Relaxed structures from a DFT study of interstitial B in Al2O3 (R-3c)

They can include metastable forms and reference structures, such as a clean host or a free molecule. Learned potentials proposed many of the starting structures, and made any amorphous part.

A periodic cell (Al32BO48, charge +2, atomic moments summing to 0.7 μB), relaxed in r2SCAN:
81
Lattice="-4.7595 -8.2436 0 -9.5189 0 0 -4.7595 -2.7479 -8.6638" pbc="T T T"
Al -14.296 -8.216 -8.427
Al -9.51 -8.245 -8.428
Al -7.169 -4.132 -8.427
O -13.366 -9.601 -7.607
O -11.174 -8.359 -7.607
O -15.942 -8.342 -7.576
O -8.796 -6.756 -7.576
O -6.236 -5.495 -7.576
O -6.435 -2.633 -7.607
O -8.631 -9.631 -7.538
O -13.536 -6.761 -7.538
O -10.932 -5.571 -7.484
O -13.659 -4.237 -7.483
O -8.808 -4.2 -7.538
O -11.142 -2.542 -7.484
Al -11.911 -4.117 -7.405
Al -7.152 -6.864 -6.755
Al -11.885 -6.927 -6.709
Al -9.491 -2.689 -6.709
Al -4.839 -2.734 -6.709
Al -11.911 -9.613 -6.467
Al -16.666 -9.561 -6.232
Al -14.339 -5.511 -6.232
Al -9.489 -5.522 -6.232
O -15.018 -9.724 -5.395
O -7.88 -8.116 -5.406
O -15.224 -6.871 -5.406
O -10.452 -6.867 -5.395
O -12.616 -5.576 -5.441
O -7.869 -5.61 -5.406
O -10.298 -3.999 -5.442
O -5.504 -4.005 -5.395
O -12.82 -2.779 -5.441
O -10.375 -9.704 -5.34
O -12.601 -8.24 -5.339
O -7.997 -2.653 -5.338
Al -14.349 -8.226 -4.559
Al -9.49 -8.195 -4.559
Al -7.135 -4.174 -4.559
Al -11.912 -4.117 -4.466
Al -7.152 -6.865 -4.062
Al -11.884 -6.796 -4.058
Al -9.604 -2.753 -4.058
Al -4.727 -2.799 -4.058
Al -7.151 -1.37 -3.92
O -10.982 -8.215 -3.306
O -13.547 -6.973 -3.278
O -8.62 -4.105 -3.279
O -6.406 -2.873 -3.304
O -8.825 -1.262 -3.305
O -4.049 -1.271 -3.277
O -6.229 -8.238 -3.243
O -8.804 -6.977 -3.242
O -11.166 -5.355 -3.223
O -6.423 -5.377 -3.242
O -3.839 -4.143 -3.223
O -11.211 -2.851 -3.222
Al -9.506 -5.487 -2.392
Al -4.781 -5.515 -2.392
Al -2.408 -1.349 -2.392
Al -14.232 -8.281 -1.939
Al -9.597 -8.269 -1.94
Al -7.145 -4.046 -1.939
Al -11.912 -4.117 -1.848
O -12.596 -8.353 -1.118
O -7.913 -8.365 -1.1
O -10.265 -6.763 -1.08
O -5.473 -6.776 -1.101
O -12.831 -5.513 -1.063
O -8.069 -5.457 -1.1
O -10.244 -4.217 -1.063
O -5.507 -4.222 -1.08
O -7.901 -2.594 -1.118
O -3.141 -2.623 -1.064
O -10.443 -1.369 -1.079
O -5.718 -1.407 -1.118
B -7.152 -1.37 -0.867
Al -7.152 -6.866 -0.372
Al -11.902 -6.888 -0.226
Al -9.516 -2.725 -0.226
Al -4.796 -2.74 -0.226

A periodic cell (Al32BO48, charge +3), relaxed in HSE06:
81
Lattice="-4.7595 -8.2436 0 -9.5189 0 0 -4.7595 -2.7479 -8.6638" pbc="T T T"
Al -14.282 -8.199 -8.436
Al -9.489 -8.241 -8.436
Al -7.161 -4.128 -8.434
O -13.352 -9.589 -7.633
O -15.927 -8.349 -7.579
O -11.157 -8.35 -7.631
O -8.796 -6.74 -7.58
O -6.208 -5.478 -7.58
O -6.421 -2.626 -7.632
O -8.611 -9.628 -7.545
O -13.519 -6.747 -7.544
O -10.968 -5.492 -7.517
O -13.558 -4.22 -7.515
O -8.8 -4.192 -7.544
O -11.163 -2.613 -7.514
Al -11.896 -4.11 -6.852
Al -11.857 -6.911 -6.764
Al -7.137 -6.856 -6.763
Al -9.488 -2.671 -6.764
Al -4.825 -2.742 -6.764
Al -11.897 -9.604 -6.502
Al -16.643 -9.549 -6.254
Al -14.331 -5.499 -6.254
Al -9.476 -5.521 -6.254
O -12.581 -5.491 -5.474
O -10.361 -4.01 -5.475
O -12.75 -2.827 -5.475
O -14.999 -9.728 -5.417
O -10.358 -9.704 -5.36
O -12.579 -8.224 -5.36
O -7.862 -8.115 -5.418
O -15.205 -6.858 -5.419
O -10.451 -6.857 -5.418
O -7.863 -5.601 -5.419
O -5.481 -3.987 -5.418
O -7.992 -2.645 -5.362
Al -14.331 -8.214 -4.583
Al -9.475 -8.19 -4.583
Al -7.124 -4.165 -4.584
Al -11.897 -4.109 -4.331
Al -7.137 -6.854 -4.075
Al -11.856 -6.799 -4.071
Al -4.727 -2.797 -4.073
Al -9.583 -2.728 -4.07
Al -7.137 -1.361 -3.986
O -10.969 -8.221 -3.322
O -6.208 -8.233 -3.257
O -13.518 -6.965 -3.291
O -8.793 -6.971 -3.256
O -6.408 -5.361 -3.256
O -8.61 -4.086 -3.29
O -6.402 -2.856 -3.323
O -4.041 -1.274 -3.292
O -8.799 -1.247 -3.322
O -11.157 -5.361 -3.202
O -3.833 -4.122 -3.202
O -11.179 -2.841 -3.204
Al -9.488 -5.474 -2.399
Al -4.764 -5.513 -2.4
Al -2.4 -1.341 -2.402
Al -14.238 -8.274 -1.96
Al -9.574 -8.242 -1.96
Al -7.119 -4.054 -1.96
Al -11.897 -4.108 -1.776
O -12.588 -8.408 -1.086
O -7.901 -8.359 -1.118
O -10.253 -6.759 -1.086
O -5.455 -6.771 -1.118
O -12.815 -5.522 -1.054
O -8.055 -5.443 -1.117
O -10.213 -4.197 -1.055
O -5.492 -4.208 -1.086
O -7.829 -2.558 -1.087
O -3.143 -2.607 -1.055
O -10.426 -1.361 -1.086
B -7.138 -1.362 -1.086
O -5.755 -1.361 -1.087
Al -7.137 -6.857 -0.396
Al -11.878 -6.911 -0.213
Al -9.479 -2.691 -0.214
Al -4.814 -2.723 -0.214

A periodic cell (Al32BO48, charge +2, net moment 1 μB), relaxed in HSE06:
81
Lattice="-4.7595 -8.2436 0 -9.5189 0 0 -4.7595 -2.7479 -8.6638" pbc="T T T"
Al -14.286 -8.206 -8.435
Al -9.491 -8.235 -8.436
Al -7.154 -4.129 -8.436
O -13.341 -9.579 -7.607
O -8.602 -9.617 -7.552
O -11.152 -8.364 -7.606
O -15.929 -8.344 -7.587
O -13.533 -6.744 -7.553
O -8.791 -6.741 -7.587
O -6.211 -5.482 -7.587
O -8.794 -4.205 -7.551
O -6.437 -2.623 -7.607
O -10.967 -5.505 -7.523
O -13.571 -4.214 -7.521
O -11.152 -2.605 -7.522
Al -11.896 -4.109 -6.908
Al -11.871 -6.923 -6.771
Al -7.137 -6.856 -6.768
Al -9.471 -2.678 -6.771
Al -4.829 -2.724 -6.771
Al -11.896 -9.604 -6.363
Al -16.638 -9.548 -6.269
Al -14.333 -5.496 -6.268
Al -9.477 -5.525 -6.268
O -12.585 -5.484 -5.491
O -10.364 -4.018 -5.492
O -12.742 -2.826 -5.492
O -15.006 -9.718 -5.434
O -10.282 -9.725 -5.387
O -12.6 -8.149 -5.388
O -7.855 -8.113 -5.424
O -15.21 -6.851 -5.424
O -10.439 -6.855 -5.435
O -7.865 -5.608 -5.424
O -5.485 -3.999 -5.435
O -8.048 -2.699 -5.387
Al -14.323 -8.209 -4.6
Al -9.475 -8.2 -4.6
Al -7.132 -4.16 -4.6
Al -11.897 -4.108 -4.363
Al -7.137 -6.856 -4.074
Al -11.871 -6.794 -4.122
Al -4.716 -2.788 -4.121
Al -9.583 -2.743 -4.121
Al -7.137 -1.36 -3.432
O -10.918 -8.151 -3.349
O -6.219 -8.225 -3.254
O -13.52 -6.959 -3.292
O -8.781 -6.965 -3.254
O -6.41 -5.376 -3.254
O -8.614 -4.088 -3.292
O -6.368 -2.934 -3.348
O -4.036 -1.275 -3.292
O -8.885 -1.238 -3.348
O -11.162 -5.36 -3.223
O -3.83 -4.118 -3.222
O -11.179 -2.845 -3.222
Al -9.495 -5.475 -2.405
Al -4.762 -5.505 -2.404
Al -2.395 -1.345 -2.404
Al -14.261 -8.25 -1.94
Al -9.541 -8.235 -1.94
Al -7.128 -4.086 -1.94
Al -11.897 -4.109 -1.791
B -7.137 -1.362 -1.297
O -7.884 -8.353 -1.103
O -10.251 -6.754 -1.087
O -5.468 -6.758 -1.103
O -12.815 -5.519 -1.064
O -8.059 -5.461 -1.102
O -10.217 -4.201 -1.065
O -5.49 -4.213 -1.086
O -3.138 -2.609 -1.066
O -10.43 -1.362 -1.086
O -12.643 -8.386 -1.049
O -7.82 -2.618 -1.049
O -5.707 -1.325 -1.049
Al -7.137 -6.856 -0.319
Al -11.889 -6.93 -0.227
Al -9.457 -2.693 -0.226
Al -4.823 -2.705 -0.227

A periodic cell (Al32BO48, charge +1), relaxed in HSE06:
81
Lattice="-4.7595 -8.2436 0 -9.5189 0 0 -4.7595 -2.7479 -8.6638" pbc="T T T"
Al -14.274 -8.221 -8.417
Al -9.51 -8.237 -8.417
Al -7.146 -4.111 -8.417
Al -11.897 -4.108 -8.098
O -13.351 -9.603 -7.589
O -15.93 -8.338 -7.579
O -11.168 -8.345 -7.589
O -8.783 -6.743 -7.579
O -6.216 -5.487 -7.58
O -6.412 -2.619 -7.589
O -8.611 -9.606 -7.54
O -13.538 -6.756 -7.54
O -10.95 -5.493 -7.502
O -13.57 -4.236 -7.501
O -8.781 -4.205 -7.54
O -11.171 -2.595 -7.502
Al -11.874 -6.879 -6.718
Al -7.137 -6.857 -6.742
Al -9.508 -2.705 -6.718
Al -4.788 -2.742 -6.717
Al -11.897 -9.604 -6.358
Al -16.673 -9.592 -6.236
Al -14.279 -5.504 -6.235
Al -9.499 -5.474 -6.236
O -15.03 -9.72 -5.445
O -10.308 -9.706 -5.36
O -12.604 -8.18 -5.361
O -7.864 -8.112 -5.409
O -15.206 -6.859 -5.409
O -10.428 -6.833 -5.445
O -12.619 -5.604 -5.393
O -7.862 -5.601 -5.409
O -10.242 -3.988 -5.393
O -5.471 -4.018 -5.445
O -12.828 -2.736 -5.393
O -8.018 -2.687 -5.36
Al -14.338 -8.235 -4.594
Al -9.49 -8.175 -4.594
Al -7.102 -4.161 -4.594
Al -11.897 -4.109 -4.539
Al -7.137 -6.856 -4.062
Al -11.888 -6.776 -4.092
Al -9.59 -2.767 -4.093
Al -4.691 -2.782 -4.093
Al -7.137 -1.361 -3.489
O -10.892 -8.1 -3.376
O -6.337 -2.983 -3.377
O -8.942 -1.242 -3.375
O -6.244 -8.222 -3.238
O -13.517 -6.998 -3.223
O -8.765 -6.946 -3.238
O -6.401 -5.4 -3.237
O -11.144 -5.338 -3.235
O -8.582 -4.067 -3.223
O -3.819 -4.144 -3.235
O -11.206 -2.841 -3.235
O -4.071 -1.258 -3.223
Al -9.492 -5.471 -2.396
Al -4.759 -5.51 -2.396
Al -2.399 -1.346 -2.396
Al -14.246 -8.269 -1.936
Al -9.565 -8.237 -1.936
Al -11.896 -4.108 -1.895
Al -7.119 -4.063 -1.936
B -7.135 -1.362 -1.559
O -7.891 -8.352 -1.08
O -10.258 -6.751 -1.077
O -5.466 -6.763 -1.08
O -12.815 -5.502 -1.065
O -8.055 -5.456 -1.08
O -10.23 -4.209 -1.065
O -5.484 -4.208 -1.077
O -3.126 -2.617 -1.066
O -10.429 -1.369 -1.077
O -12.637 -8.421 -0.913
O -7.792 -2.594 -0.912
O -5.741 -1.312 -0.912
Al -7.137 -6.856 -0.301
Al -11.886 -6.851 -0.203
Al -9.527 -2.728 -0.203
Al -4.759 -2.747 -0.202

A periodic cell (Al32BO48, net moment 1 μB), relaxed in HSE06:
81
Lattice="-4.7595 -8.2436 0 -9.5189 0 0 -4.7595 -2.7479 -8.6638" pbc="T T T"
Al -14.266 -8.269 -8.412
Al -9.492 -8.232 -8.424
Al -11.889 -4.127 -8.389
Al -7.11 -4.125 -8.363
O -6.381 -2.563 -7.654
O -13.352 -9.623 -7.561
O -8.579 -9.605 -7.575
O -15.917 -8.373 -7.569
O -11.132 -8.364 -7.581
O -13.458 -6.817 -7.604
O -8.777 -6.751 -7.57
O -6.175 -5.584 -7.633
O -10.939 -5.5 -7.571
O -13.546 -4.246 -7.557
O -11.168 -2.638 -7.562
O -8.762 -4.223 -7.525
Al -4.74 -2.7 -6.767
Al -11.796 -6.917 -6.727
Al -7.132 -6.88 -6.736
Al -9.535 -2.74 -6.703
Al -14.112 -5.737 -6.317
Al -16.66 -9.613 -6.235
Al -11.904 -9.64 -6.236
Al -9.523 -5.499 -6.227
O -6.229 -3.927 -5.834
O -10.241 -9.758 -5.393
O -15.051 -9.715 -5.38
O -12.61 -8.157 -5.399
O -7.87 -8.146 -5.398
O -15.208 -6.956 -5.439
O -10.393 -6.918 -5.409
O -12.479 -5.691 -5.434
O -10.267 -4.012 -5.384
O -12.817 -2.747 -5.401
O -7.931 -5.654 -5.35
O -8.187 -2.665 -5.343
B -5.243 -4.323 -5.082
Al -14.267 -8.253 -4.55
Al -9.503 -8.26 -4.559
Al -11.923 -4.146 -4.553
Al -7.405 -4.083 -4.486
Al -11.868 -6.882 -4.082
Al -7.142 -6.876 -4.084
Al -9.602 -2.69 -4.058
Al -4.728 -2.7 -3.915
O -13.537 -6.961 -3.255
O -6.414 -5.343 -3.278
O -10.962 -8.247 -3.227
O -6.213 -8.223 -3.218
O -8.784 -6.985 -3.219
O -11.154 -5.394 -3.23
O -8.664 -4.082 -3.19
O -11.183 -2.836 -3.203
O -6.464 -2.831 -3.192
O -8.811 -1.233 -3.209
O -4.011 -1.231 -3.197
O -3.748 -4.091 -3.11
Al -9.524 -5.509 -2.387
Al -4.738 -5.481 -2.404
Al -7.154 -1.344 -2.373
Al -2.362 -1.348 -2.347
Al -14.274 -8.218 -1.911
Al -9.507 -8.236 -1.892
Al -11.873 -4.115 -1.87
Al -7.124 -4.098 -1.878
O -12.622 -8.348 -1.063
O -7.862 -8.349 -1.059
O -10.236 -6.761 -1.06
O -5.472 -6.724 -1.101
O -8.043 -5.498 -1.086
O -10.22 -4.252 -1.066
O -5.47 -4.219 -1.071
O -10.427 -1.355 -1.059
O -5.674 -1.366 -1.051
O -12.802 -5.5 -1.048
O -7.865 -2.623 -1.046
O -3.086 -2.613 -1.035
Al -11.884 -6.87 -0.22
Al -7.12 -6.863 -0.244
Al -9.522 -2.743 -0.248
Al -4.733 -2.732 -0.211

A periodic cell (Al32BO48, charge -1), relaxed in HSE06:
81
Lattice="-4.7595 -8.2436 0 -9.5189 0 0 -4.7595 -2.7479 -8.6638" pbc="T T T"
Al -14.268 -8.26 -8.407
Al -9.494 -8.23 -8.429
Al -11.89 -4.128 -8.384
Al -7.075 -4.123 -8.287
O -6.18 -5.627 -7.652
O -6.371 -2.501 -7.718
O -13.356 -9.617 -7.559
O -8.584 -9.607 -7.579
O -15.919 -8.382 -7.57
O -11.139 -8.337 -7.601
O -13.463 -6.812 -7.575
O -8.772 -6.752 -7.566
O -10.931 -5.493 -7.563
O -13.54 -4.223 -7.602
O -11.161 -2.639 -7.57
O -8.758 -4.218 -7.514
Al -4.759 -2.718 -6.753
Al -11.791 -6.912 -6.72
Al -7.126 -6.889 -6.725
Al -9.539 -2.734 -6.694
Al -16.67 -9.622 -6.237
Al -11.895 -9.646 -6.246
Al -14.119 -5.743 -6.238
Al -9.506 -5.502 -6.211
O -6.287 -3.853 -5.992
O -15.061 -9.73 -5.377
O -10.252 -9.723 -5.414
O -12.608 -8.162 -5.394
O -7.876 -8.157 -5.396
O -15.218 -7.017 -5.429
O -10.375 -6.923 -5.402
O -12.441 -5.707 -5.421
O -7.903 -5.65 -5.35
O -10.265 -4.019 -5.381
O -12.796 -2.758 -5.428
O -8.204 -2.641 -5.33
B -5.256 -4.275 -5.157
Al -9.5 -8.281 -4.557
Al -11.936 -4.143 -4.557
Al -14.267 -8.28 -4.544
Al -7.309 -4.032 -4.512
Al -11.855 -6.887 -4.078
Al -7.136 -6.873 -4.084
Al -9.593 -2.716 -4.051
Al -4.793 -2.758 -3.918
O -13.536 -6.968 -3.26
O -6.416 -5.353 -3.258
O -10.966 -8.249 -3.216
O -6.225 -8.233 -3.205
O -8.78 -6.996 -3.218
O -11.141 -5.4 -3.223
O -8.64 -4.097 -3.211
O -11.178 -2.841 -3.194
O -4.031 -1.265 -3.201
O -8.824 -1.238 -3.199
O -3.729 -4.112 -3.11
O -6.502 -2.795 -3.148
Al -9.512 -5.509 -2.392
Al -4.74 -5.479 -2.422
Al -2.379 -1.361 -2.326
Al -7.173 -1.328 -2.349
Al -14.292 -8.222 -1.907
Al -9.511 -8.242 -1.896
Al -11.865 -4.118 -1.866
Al -7.129 -4.088 -1.887
O -12.627 -8.335 -1.072
O -7.875 -8.347 -1.066
O -10.233 -6.762 -1.059
O -5.469 -6.711 -1.118
O -8.047 -5.488 -1.085
O -10.207 -4.252 -1.067
O -5.466 -4.207 -1.076
O -12.797 -5.501 -1.044
O -7.87 -2.63 -1.029
O -3.088 -2.617 -1.029
O -10.433 -1.357 -1.046
O -5.676 -1.359 -1.036
Al -7.126 -6.852 -0.27
Al -11.884 -6.87 -0.217
Al -9.516 -2.739 -0.214
Al -4.727 -2.728 -0.204

A periodic cell (Al32BO48, charge -2, net moment 1 μB), relaxed in HSE06:
81
Lattice="-4.7595 -8.2436 0 -9.5189 0 0 -4.7595 -2.7479 -8.6638" pbc="T T T"
Al -14.281 -8.209 -8.419
Al -9.539 -8.181 -8.434
Al -7.163 -4.104 -8.435
Al -11.954 -4.016 -8.089
O -15.775 -10.697 -7.739
O -8.63 -9.538 -7.726
O -13.773 -4.207 -7.726
O -13.351 -9.576 -7.578
O -15.93 -8.252 -7.588
O -11.183 -8.325 -7.583
O -13.555 -6.727 -7.564
O -8.803 -6.714 -7.575
O -10.97 -5.518 -7.56
O -6.269 -5.486 -7.604
O -8.803 -4.202 -7.569
O -6.453 -2.601 -7.597
Al -4.796 -2.615 -6.787
Al -11.916 -6.878 -6.689
Al -7.154 -6.792 -6.732
Al -9.513 -2.713 -6.71
Al -16.613 -9.438 -6.314
Al -14.287 -5.456 -6.256
O -12.139 -3.821 -6.258
Al -11.919 -9.605 -6.25
Al -9.508 -5.485 -6.227
B -12.726 -2.739 -5.504
O -14.937 -9.693 -5.424
O -10.312 -9.672 -5.432
O -12.63 -8.176 -5.386
O -7.888 -8.014 -5.433
O -15.207 -6.857 -5.408
O -10.444 -6.87 -5.392
O -7.856 -5.574 -5.403
O -5.549 -4.045 -5.413
O -8.032 -2.723 -5.402
O -12.715 -5.804 -5.288
O -10.067 -4.043 -5.29
Al -9.516 -8.273 -4.578
Al -14.277 -8.233 -4.557
Al -11.864 -4.262 -4.552
Al -7.139 -4.094 -4.551
Al -7.145 -6.848 -4.098
Al -4.679 -2.845 -4.082
Al -9.512 -2.743 -4.064
Al -11.912 -6.936 -4.049
O -6.233 -8.245 -3.27
O -10.981 -8.258 -3.21
O -13.563 -7.028 -3.196
O -8.789 -6.971 -3.248
O -11.166 -5.421 -3.234
O -6.418 -5.392 -3.224
O -8.569 -4.114 -3.211
O -11.123 -2.882 -3.164
O -6.383 -2.865 -3.226
O -8.785 -1.271 -3.21
O -4.042 -1.239 -3.242
O -3.862 -4.203 -3.121
Al -9.511 -5.489 -2.406
Al -4.782 -5.536 -2.374
Al -2.392 -1.381 -2.437
Al -7.13 -1.396 -2.3
Al -14.282 -8.26 -1.908
Al -9.531 -8.237 -1.916
Al -11.924 -4.107 -1.915
Al -7.141 -4.107 -1.911
O -12.64 -8.357 -1.056
O -7.886 -8.332 -1.08
O -5.525 -6.756 -1.101
O -10.242 -6.705 -1.122
O -12.819 -5.479 -1.081
O -8.066 -5.481 -1.069
O -10.255 -4.227 -1.077
O -7.878 -2.654 -1.072
O -3.143 -2.616 -1.076
O -10.498 -1.36 -1.115
O -5.673 -1.361 -1.074
O -5.509 -4.23 -1.048
Al -11.906 -6.848 -0.283
Al -9.537 -2.723 -0.278
Al -7.157 -6.851 -0.232
Al -4.801 -2.708 -0.226

A periodic cell (Al32BO48, charge -3), relaxed in HSE06:
81
Lattice="-4.7595 -8.2436 0 -9.5189 0 0 -4.7595 -2.7479 -8.6638" pbc="T T T"
Al -11.886 -4.082 -8.472
Al -7.141 -4.084 -8.463
Al -14.356 -8.172 -8.418
Al -9.603 -8.127 -8.434
O -13.461 -9.528 -7.561
O -8.52 -9.461 -7.557
O -15.931 -8.293 -7.578
O -13.542 -6.706 -7.638
O -8.808 -6.691 -7.593
O -11.001 -5.443 -7.58
O -6.219 -5.436 -7.619
O -13.53 -4.223 -7.611
O -8.832 -4.165 -7.648
O -11.183 -2.603 -7.605
O -11.225 -8.277 -7.428
O -6.688 -2.623 -7.38
Al -4.841 -2.63 -7.14
Al -11.936 -6.8 -6.725
Al -9.544 -2.71 -6.742
Al -7.144 -6.826 -6.551
Al -16.69 -9.577 -6.26
Al -9.524 -5.457 -6.294
Al -14.295 -5.422 -6.29
Al -11.906 -9.587 -6.12
O -7.886 -8.139 -5.489
O -15.115 -6.812 -5.533
O -12.614 -5.573 -5.461
O -7.923 -5.489 -5.536
O -10.262 -3.981 -5.455
O -12.809 -2.743 -5.451
O -15.017 -9.705 -5.427
O -10.227 -9.685 -5.434
O -12.648 -8.102 -5.397
O -10.414 -6.82 -5.386
O -5.516 -4.004 -5.42
O -8.112 -2.719 -5.362
Al -9.397 -8.193 -4.593
Al -14.362 -8.134 -4.617
Al -7.158 -4.203 -4.592
Al -11.908 -4.1 -4.623
Al -4.766 -2.744 -4.23
Al -11.86 -6.869 -4.126
Al -9.509 -2.724 -4.112
O -13.484 -6.974 -3.357
O -6.231 -8.383 -3.324
O -10.909 -8.219 -3.287
O -11.143 -5.382 -3.287
O -3.83 -4.119 -3.293
O -11.181 -2.906 -3.326
O -6.404 -2.827 -3.291
O -8.745 -1.267 -3.266
O -4.031 -1.269 -3.291
O -6.405 -5.306 -3.196
O -8.61 -4.103 -3.25
O -8.724 -6.962 -3.125
Al -6.954 -6.917 -2.604
Al -2.408 -1.471 -2.459
Al -7.08 -1.354 -2.459
Al -9.537 -5.455 -2.393
Al -4.643 -5.541 -2.379
Al -11.889 -4.095 -1.969
Al -14.2 -8.39 -1.938
Al -9.549 -8.231 -1.927
Al -7.1 -4.051 -1.929
O -10.507 -1.641 -1.281
O -12.452 -8.339 -1.191
O -7.917 -8.396 -1.11
B -5.601 -6.776 -1.052
O -10.254 -6.734 -1.078
O -12.712 -5.426 -1.125
O -8.133 -5.39 -1.074
O -10.271 -4.23 -1.106
O -5.5 -4.071 -1.075
O -7.867 -2.593 -1.109
O -3.147 -2.649 -1.128
O -5.662 -1.363 -1.111
O -5.091 -7.983 -0.294
Al -9.534 -2.753 -0.269
Al -11.917 -6.807 -0.245
Al -4.743 -2.692 -0.24
Al -7.266 -6.746 -0.038

A periodic cell (Al32BO48, charge +3), relaxed in DD-RSH-CAM:
81
Lattice="-4.7595 -8.2436 0 -9.5189 0 0 -4.7595 -2.7479 -8.6638" pbc="T T T"
Al -14.281 -8.202 -8.438
Al -9.489 -8.239 -8.438
Al -7.158 -4.128 -8.439
O -13.35 -9.592 -7.63
O -15.927 -8.352 -7.577
O -11.157 -8.351 -7.63
O -8.796 -6.737 -7.578
O -6.205 -5.479 -7.577
O -6.422 -2.625 -7.631
O -8.612 -9.628 -7.546
O -13.518 -6.747 -7.546
O -10.965 -5.486 -7.493
O -13.554 -4.226 -7.493
O -8.798 -4.192 -7.545
O -11.169 -2.612 -7.493
Al -11.852 -6.91 -6.765
Al -7.137 -6.857 -6.759
Al -11.895 -4.107 -6.834
Al -9.492 -2.67 -6.765
Al -4.826 -2.745 -6.766
Al -11.896 -9.603 -6.51
Al -16.642 -9.55 -6.253
Al -14.33 -5.498 -6.253
Al -9.476 -5.522 -6.253
O -12.575 -5.492 -5.474
O -10.362 -4.009 -5.475
O -12.753 -2.829 -5.474
O -14.998 -9.727 -5.418
O -10.361 -9.708 -5.362
O -12.577 -8.227 -5.362
O -7.864 -8.116 -5.418
O -15.204 -6.856 -5.418
O -10.451 -6.856 -5.418
O -7.861 -5.6 -5.418
O -5.48 -3.987 -5.419
O -7.994 -2.639 -5.362
Al -14.331 -8.215 -4.583
Al -9.477 -8.191 -4.583
Al -7.122 -4.162 -4.583
Al -11.896 -4.107 -4.328
Al -7.137 -6.857 -4.076
Al -11.853 -6.803 -4.07
Al -4.733 -2.798 -4.071
Al -9.585 -2.723 -4.07
Al -7.137 -1.359 -4.001
O -10.965 -8.226 -3.342
O -6.205 -8.234 -3.259
O -13.518 -6.963 -3.29
O -8.796 -6.973 -3.259
O -6.41 -5.36 -3.259
O -8.613 -4.084 -3.29
O -6.41 -2.854 -3.343
O -4.041 -1.275 -3.289
O -8.796 -1.242 -3.343
O -11.159 -5.36 -3.206
O -3.83 -4.12 -3.206
O -11.181 -2.842 -3.206
Al -9.489 -5.474 -2.398
Al -4.764 -5.51 -2.398
Al -2.399 -1.341 -2.397
Al -14.236 -8.274 -1.965
Al -9.576 -8.244 -1.965
Al -7.119 -4.052 -1.966
Al -11.897 -4.109 -1.771
O -12.584 -8.416 -1.086
O -7.898 -8.359 -1.123
O -10.257 -6.764 -1.087
O -5.457 -6.765 -1.124
O -8.057 -5.447 -1.124
O -5.497 -4.204 -1.086
O -7.825 -2.552 -1.086
O -10.417 -1.361 -1.087
B -7.137 -1.362 -1.086
O -5.763 -1.362 -1.086
O -12.816 -5.519 -1.049
O -10.215 -4.202 -1.048
O -3.14 -2.608 -1.048
Al -7.138 -6.857 -0.401
Al -11.879 -6.914 -0.208
Al -9.477 -2.69 -0.207
Al -4.816 -2.723 -0.207

A periodic cell (Al32BO48, charge +2, net moment 1 μB), relaxed in DD-RSH-CAM:
81
Lattice="-4.7595 -8.2436 0 -9.5189 0 0 -4.7595 -2.7479 -8.6638" pbc="T T T"
Al -14.286 -8.206 -8.438
Al -9.491 -8.234 -8.438
Al -7.152 -4.128 -8.438
O -13.341 -9.581 -7.609
O -8.602 -9.617 -7.554
O -11.154 -8.364 -7.609
O -15.929 -8.345 -7.584
O -13.533 -6.743 -7.554
O -8.79 -6.739 -7.585
O -6.21 -5.483 -7.585
O -8.794 -4.207 -7.553
O -6.435 -2.622 -7.609
O -10.964 -5.5 -7.498
O -13.567 -4.219 -7.498
O -11.157 -2.604 -7.498
Al -11.896 -4.107 -6.898
Al -11.869 -6.925 -6.772
Al -7.137 -6.857 -6.761
Al -9.471 -2.677 -6.772
Al -4.83 -2.724 -6.772
Al -11.897 -9.604 -6.373
Al -16.639 -9.548 -6.267
Al -14.333 -5.495 -6.267
Al -9.477 -5.525 -6.267
O -12.578 -5.482 -5.488
O -10.37 -4.015 -5.489
O -12.743 -2.833 -5.488
O -15.007 -9.72 -5.435
O -10.278 -9.729 -5.397
O -12.599 -8.143 -5.397
O -7.858 -8.115 -5.423
O -15.207 -6.851 -5.423
O -10.44 -6.853 -5.435
O -7.865 -5.605 -5.423
O -5.483 -3.999 -5.435
O -8.053 -2.699 -5.397
Al -14.32 -8.211 -4.601
Al -9.478 -8.202 -4.601
Al -7.132 -4.156 -4.601
Al -11.897 -4.108 -4.351
Al -7.137 -6.856 -4.077
Al -11.867 -6.799 -4.122
Al -4.723 -2.787 -4.122
Al -9.579 -2.736 -4.122
O -10.918 -8.163 -3.366
O -6.378 -2.928 -3.366
Al -7.137 -1.36 -3.43
O -8.874 -1.232 -3.366
O -6.216 -8.224 -3.256
O -13.522 -6.958 -3.292
O -8.781 -6.969 -3.255
O -6.414 -5.374 -3.256
O -8.615 -4.09 -3.292
O -4.035 -1.274 -3.291
O -11.162 -5.364 -3.226
O -3.833 -4.116 -3.226
O -11.175 -2.843 -3.227
Al -9.496 -5.478 -2.402
Al -4.763 -5.503 -2.403
Al -2.392 -1.346 -2.403
Al -14.26 -8.25 -1.942
Al -9.543 -8.235 -1.942
Al -7.128 -4.085 -1.942
Al -11.897 -4.109 -1.794
B -7.137 -1.361 -1.291
O -7.881 -8.355 -1.108
O -10.257 -6.759 -1.085
O -5.469 -6.754 -1.108
O -12.818 -5.512 -1.061
O -8.061 -5.463 -1.108
O -10.221 -4.206 -1.061
O -5.491 -4.207 -1.085
O -3.133 -2.61 -1.061
O -10.423 -1.364 -1.085
O -12.639 -8.39 -1.05
O -7.819 -2.612 -1.05
O -5.712 -1.326 -1.049
Al -7.137 -6.857 -0.322
Al -11.893 -6.933 -0.221
Al -9.454 -2.694 -0.22
Al -4.825 -2.702 -0.221
